Relaxed structures: PdCu4Sb

Shear strain was applied to PdCu4Sb between [001] and [110]. The strain is the decrease of the right angle between them, in hundredths of a radian. Indices refer to the conventional cell of the ordered crystal (F-43m). Only the atoms relaxed in the strained cells.

PdCu4Sb (F-43m), relaxed in optB86b-vdW (VASP):
{"group": "F-43m", "cell": {"a": 6.954}, "sites": [["Cu", "16e", 0.1256, 0.1256, 0.3744], ["Pd", "4a", 0, 0, 0], ["Sb", "4d", 0.25, 0.25, 0.75]]}

PdCu4Sb (F-43m), relaxed in BEEF-vdW (VASP):
{"group": "F-43m", "cell": {"a": 7.066}, "sites": [["Cu", "16e", 0.1256, 0.1256, 0.6256], ["Pd", "4a", 0, 0, 0], ["Sb", "4c", 0.25, 0.25, 0.25]]}

PdCu4Sb (F-43m), +1.12% shear strain between [001] and [110], relaxed in r2SCAN (our DFT code):
{"group": "Cm", "cell": {"a": 8.426, "b": 4.891, "c": 4.891, "beta": 124.84}, "sites": [["Cu", "2a", 0.3744, 0, 0.1234], ["Cu", "2a", 0.3745, 0, 0.6256], ["Cu", "4b", 0.1255, 0.2489, 0.6256], ["Pd", "2a", 0, 0, 0.0006], ["Sb", "2a", 0.25, 0.5, 0.2492]]}

PdCu4Sb (F-43m), +1.12% shear strain between [001] and [110], relaxed in PBEsol (our DFT code):
{"group": "Cm", "cell": {"a": 8.382, "b": 4.865, "c": 4.865, "beta": 124.84}, "sites": [["Cu", "2a", 0.3744, 0, 0.1234], ["Cu", "2a", 0.3745, 0, 0.6256], ["Cu", "4b", 0.1255, 0.249, 0.6256], ["Pd", "2a", 0, 0, 0.0006], ["Sb", "2a", 0.25, 0.5, 0.2492]]}

PdCu4Sb (F-43m), +1.12% shear strain between [001] and [110], relaxed in BEEF-vdW (VASP):
{"group": "Cm", "cell": {"a": 8.608, "b": 4.996, "c": 4.996, "beta": 124.84}, "sites": [["Cu", "2a", 0.3743, 0, 0.1233], ["Cu", "2a", 0.3745, 0, 0.6257], ["Cu", "4b", 0.1256, 0.2488, 0.6257], ["Pd", "2a", 0.5, 0.5, 0.0005], ["Sb", "2a", 0.25, 0.5, 0.2491]]}

PdCu4Sb (F-43m), +1.12% shear strain between [001] and [110], relaxed in r2SCAN+SOC (our DFT code):
{"group": "Cm", "cell": {"a": 8.426, "b": 4.891, "c": 4.891, "beta": 124.84}, "sites": [["Cu", "2a", 0.3744, 0, 0.1233], ["Cu", "2a", 0.3745, 0, 0.6256], ["Cu", "4b", 0.1255, 0.2489, 0.6256], ["Pd", "2a", 0, 0, 0.0006], ["Sb", "2a", 0.25, 0.5, 0.2492]]}

PdCu4Sb (F-43m), +1.12% shear strain between [001] and [110], relaxed in HSE06 (our DFT code):
{"group": "Cm", "cell": {"a": 8.49, "b": 4.928, "c": 4.928, "beta": 124.84}, "sites": [["Cu", "2a", 0.3744, 0, 0.1232], ["Cu", "2a", 0.3745, 0, 0.6256], ["Cu", "4b", 0.1256, 0.2489, 0.6256], ["Pd", "2a", 0.0001, 0, 0.001], ["Sb", "2a", 0.2499, 0.5, 0.249]]}

PdCu4Sb (F-43m), +1.12% shear strain between [001] and [110], relaxed in LDA (SIESTA):
{"group": "Cm", "cell": {"a": 8.301, "b": 4.818, "c": 4.818, "beta": 124.84}, "sites": [["Cu", "2a", 0.3743, 0, 0.123], ["Cu", "2a", 0.3745, 0, 0.6259], ["Cu", "4b", 0.1256, 0.2487, 0.6258], ["Pd", "2a", 0, 0, 0.0002], ["Sb", "2a", 0.25, 0.5, 0.2493]]}

PdCu4Sb (F-43m), +2.25% shear strain between [001] and [110], relaxed in r2SCAN (our DFT code):
{"group": "Cm", "cell": {"a": 8.381, "b": 4.891, "c": 4.891, "beta": 124.4}, "sites": [["Cu", "2a", 0.3743, 0, 0.1233], ["Cu", "2a", 0.3747, 0, 0.6259], ["Cu", "4b", 0.1256, 0.2489, 0.6256], ["Pd", "2a", 0, 0, 0.0012], ["Sb", "2a", 0.2499, 0.5, 0.2484]]}

PdCu4Sb (F-43m), +2.25% shear strain between [001] and [110], relaxed in PBEsol (our DFT code):
{"group": "Cm", "cell": {"a": 8.337, "b": 4.865, "c": 4.865, "beta": 124.4}, "sites": [["Cu", "2a", 0.3743, 0, 0.1234], ["Cu", "2a", 0.3747, 0, 0.6258], ["Cu", "4b", 0.1255, 0.2489, 0.6256], ["Pd", "2a", 0, 0, 0.0011], ["Sb", "2a", 0.2499, 0.5, 0.2484]]}

PdCu4Sb (F-43m), +2.25% shear strain between [001] and [110], relaxed in BEEF-vdW (VASP):
{"group": "Cm", "cell": {"a": 8.562, "b": 4.996, "c": 4.996, "beta": 124.4}, "sites": [["Cu", "2a", 0.3741, 0, 0.1232], ["Cu", "2a", 0.3747, 0, 0.6262], ["Cu", "4b", 0.1256, 0.2488, 0.6257], ["Pd", "2a", 0.4999, 0.5, 0.001], ["Sb", "2a", 0.25, 0.5, 0.2483]]}

PdCu4Sb (F-43m), +2.25% shear strain between [001] and [110], relaxed in r2SCAN+SOC (our DFT code):
{"group": "Cm", "cell": {"a": 8.381, "b": 4.891, "c": 4.891, "beta": 124.4}, "sites": [["Cu", "2a", 0.3743, 0, 0.1233], ["Cu", "2a", 0.3746, 0, 0.6258], ["Cu", "4b", 0.1256, 0.2489, 0.6257], ["Pd", "2a", 0.5, 0.5, 0.0012], ["Sb", "2a", 0.2499, 0.5, 0.2484]]}

PdCu4Sb (F-43m), +2.25% shear strain between [001] and [110], relaxed in HSE06 (our DFT code):
{"group": "Cm", "cell": {"a": 8.445, "b": 4.928, "c": 4.928, "beta": 124.4}, "sites": [["Cu", "2a", 0.3743, 0, 0.123], ["Cu", "2a", 0.3746, 0, 0.6255], ["Cu", "4b", 0.1256, 0.2489, 0.6256], ["Pd", "2a", 0.0004, 0, 0.0026], ["Sb", "2a", 0.2496, 0.5, 0.2476]]}

PdCu4Sb (F-43m), +2.25% shear strain between [001] and [110], relaxed in LDA (SIESTA):
{"group": "Cm", "cell": {"a": 8.257, "b": 4.818, "c": 4.818, "beta": 124.4}, "sites": [["Cu", "2a", 0.3742, 0, 0.1231], ["Cu", "2a", 0.3746, 0, 0.6261], ["Cu", "4b", 0.1256, 0.2487, 0.6259], ["Pd", "2a", 0.5, 0.5, 0.0002], ["Sb", "2a", 0.2499, 0.5, 0.2488]]}

PdCu4Sb (F-43m), +3.38% shear strain between [001] and [110], relaxed in r2SCAN (our DFT code):
{"group": "Cm", "cell": {"a": 8.336, "b": 4.891, "c": 4.891, "beta": 123.97}, "sites": [["Cu", "2a", 0.3741, 0, 0.1233], ["Cu", "2a", 0.3749, 0, 0.6262], ["Cu", "4b", 0.1256, 0.2489, 0.6256], ["Pd", "2a", 0.5, 0.5, 0.0017], ["Sb", "2a", 0.2498, 0.5, 0.2475]]}

PdCu4Sb (F-43m), +3.38% shear strain between [001] and [110], relaxed in PBEsol (our DFT code):
{"group": "Cm", "cell": {"a": 8.293, "b": 4.865, "c": 4.866, "beta": 123.97}, "sites": [["Cu", "2a", 0.3741, 0, 0.1234], ["Cu", "2a", 0.3749, 0, 0.6263], ["Cu", "4b", 0.1256, 0.2489, 0.6255], ["Pd", "2a", 0.5, 0.5, 0.0016], ["Sb", "2a", 0.2498, 0.5, 0.2476]]}

PdCu4Sb (F-43m), +3.38% shear strain between [001] and [110], relaxed in optB86b-vdW (VASP):
{"group": "Cm", "cell": {"a": 8.38, "b": 4.917, "c": 4.917, "beta": 123.97}, "sites": [["Cu", "2a", 0.1251, 0.5, 0.3736], ["Cu", "2a", 0.126, 0.5, 0.8768], ["Cu", "4b", 0.3744, 0.2512, 0.3743], ["Pd", "2a", 0.5, 0.5, 0.9986], ["Sb", "2a", 0.2502, 0, 0.7526]]}

PdCu4Sb (F-43m), +3.38% shear strain between [001] and [110], relaxed in BEEF-vdW (VASP):
{"group": "Cm", "cell": {"a": 8.516, "b": 4.996, "c": 4.997, "beta": 123.97}, "sites": [["Cu", "2a", 0.3739, 0, 0.1232], ["Cu", "2a", 0.3751, 0, 0.6268], ["Cu", "4b", 0.1256, 0.2488, 0.6255], ["Pd", "2a", 0.4999, 0.5, 0.0014], ["Sb", "2a", 0.2499, 0.5, 0.2475]]}

PdCu4Sb (F-43m), +3.38% shear strain between [001] and [110], relaxed in r2SCAN+SOC (our DFT code):
{"group": "Cm", "cell": {"a": 8.336, "b": 4.891, "c": 4.891, "beta": 123.97}, "sites": [["Cu", "2a", 0.3741, 0, 0.1232], ["Cu", "2a", 0.3749, 0, 0.6262], ["Cu", "4b", 0.1256, 0.2489, 0.6256], ["Pd", "2a", 0.5, 0.5, 0.0018], ["Sb", "2a", 0.2499, 0.5, 0.2476]]}

PdCu4Sb (F-43m), +3.38% shear strain between [001] and [110], relaxed in HSE06 (our DFT code):
{"group": "Cm", "cell": {"a": 8.399, "b": 4.928, "c": 4.929, "beta": 123.97}, "sites": [["Cu", "2a", 0.3742, 0, 0.1229], ["Cu", "2a", 0.3747, 0, 0.6256], ["Cu", "4b", 0.1256, 0.2489, 0.6257], ["Pd", "2a", 0.0007, 0, 0.004], ["Sb", "2a", 0.2491, 0.5, 0.2462]]}

PdCu4Sb (F-43m), +3.38% shear strain between [001] and [110], relaxed in LDA (SIESTA):
{"group": "Cm", "cell": {"a": 8.212, "b": 4.818, "c": 4.819, "beta": 123.97}, "sites": [["Cu", "2a", 0.374, 0, 0.1231], ["Cu", "2a", 0.3748, 0, 0.6265], ["Cu", "4b", 0.1256, 0.2487, 0.6259], ["Pd", "2a", 0.4999, 0.5, 0.0002], ["Sb", "2a", 0.2499, 0.5, 0.2484]]}
